Relaxed structures: ZrTaGe2

In ZrTaGe2, every Ta atom was replaced by Ti or Mo. Each began in the structure of ZrTaGe2, and the atoms and the lattice relaxed within its symmetry.

ZrTaGe2 (R-3m), relaxed in PBEsol (our DFT code):
{"group": "R-3m", "cell": {"a": 3.747, "c": 18.352}, "sites": [["Ge", "6c", 0, 0, 0.2461], ["Ta", "3b", 0, 0, 0.5], ["Zr", "3a", 0, 0, 0]]}

ZrTaGe2 (R-3m), relaxed in PBE (VASP):
{"group": "R-3m", "cell": {"a": 3.796, "c": 18.603}, "sites": [["Ge", "6c", 0, 0, 0.246], ["Ta", "3b", 0, 0, 0.5], ["Zr", "3a", 0, 0, 0]]}

ZrTaGe2 (R-3m), relaxed in r2SCAN (our DFT code):
{"group": "R-3m", "cell": {"a": 3.776, "c": 18.525}, "sites": [["Ge", "6c", 0, 0, 0.2458], ["Ta", "3b", 0, 0, 0.5], ["Zr", "3a", 0, 0, 0]]}

ZrTiGe2 (R-3m), relaxed in PBEsol (our DFT code):
{"group": "R-3m", "cell": {"a": 3.777, "c": 17.764}, "sites": [["Ge", "6c", 0, 0, 0.2438], ["Ti", "3b", 0, 0, 0.5], ["Zr", "3a", 0, 0, 0]]}

ZrTiGe2 (R-3m), relaxed in PBE (VASP):
{"group": "R-3m", "cell": {"a": 3.824, "c": 18.067}, "sites": [["Ge", "6c", 0, 0, 0.244], ["Ti", "3b", 0, 0, 0.5], ["Zr", "3a", 0, 0, 0]]}

ZrTiGe2 (R-3m), relaxed in r2SCAN (our DFT code):
{"group": "R-3m", "cell": {"a": 3.795, "c": 18.153}, "sites": [["Ge", "6c", 0, 0, 0.2442], ["Ti", "3b", 0, 0, 0.5], ["Zr", "3a", 0, 0, 0]]}

ZrMoGe2 (R-3m), unstable to distortion according to a learned potential, relaxed in PBEsol (our DFT code):
{"group": "R-3m", "cell": {"a": 3.71, "c": 18.061}, "sites": [["Ge", "6c", 0, 0, 0.2433], ["Mo", "3b", 0, 0, 0.5], ["Zr", "3a", 0, 0, 0]]}

ZrMoGe2 (R-3m), unstable to distortion according to a learned potential, relaxed in PBE (VASP):
{"group": "R-3m", "cell": {"a": 3.754, "c": 18.347}, "sites": [["Ge", "6c", 0, 0, 0.2432], ["Mo", "3b", 0, 0, 0.5], ["Zr", "3a", 0, 0, 0]]}

ZrMoGe2 (R-3m), unstable to distortion according to a learned potential, relaxed in r2SCAN (our DFT code):
{"group": "R-3m", "cell": {"a": 3.724, "c": 18.386}, "sites": [["Ge", "6c", 0, 0, 0.2435], ["Mo", "3b", 0, 0, 0.5], ["Zr", "3a", 0, 0, 0]]}

ZrMoGe2 (R-3m), held on the lattice of ZrTaGe2, relaxed in PBEsol (our DFT code):
{"group": "R-3m", "cell": {"a": 3.746, "c": 18.361}, "sites": [["Ge", "6c", 0, 0, 0.243], ["Mo", "3b", 0, 0, 0.5], ["Zr", "3a", 0, 0, 0]]}

ZrMoGe2 (R-3m), held on the lattice of ZrTaGe2, relaxed in PBE (VASP):
{"group": "R-3m", "cell": {"a": 3.796, "c": 18.604}, "sites": [["Ge", "6c", 0, 0, 0.243], ["Mo", "3b", 0, 0, 0.5], ["Zr", "3a", 0, 0, 0]]}

ZrMoGe2 (R-3m), held on the lattice of ZrTaGe2, relaxed in r2SCAN (our DFT code):
{"group": "R-3m", "cell": {"a": 3.776, "c": 18.527}, "sites": [["Ge", "6c", 0, 0, 0.2432], ["Mo", "3b", 0, 0, 0.5], ["Zr", "3a", 0, 0, 0]]}
